Relaxed structures: YInGa2N4

In YInGa2N4, every Ga atom was replaced by B or Al. Each began in the structure of YInGa2N4, and the atoms and the lattice relaxed within its symmetry.

YInAl2N4 (R3m), held on the lattice of YInGa2N4, relaxed in PBEsol (VASP):
{"group": "R3m", "cell": {"a": 3.21, "c": 30.791}, "sites": [["Al", "3a", 0, 0, 0.2531], ["Al", "3a", 0, 0, 0.9955], ["In", "3a", 0, 0, 0.5037], ["N", "3a", 0, 0, 0.1261], ["N", "3a", 0, 0, 0.366], ["N", "3a", 0, 0, 0.625], ["N", "3a", 0, 0, 0.8845], ["Y", "3a", 0, 0, 0.7461]]}
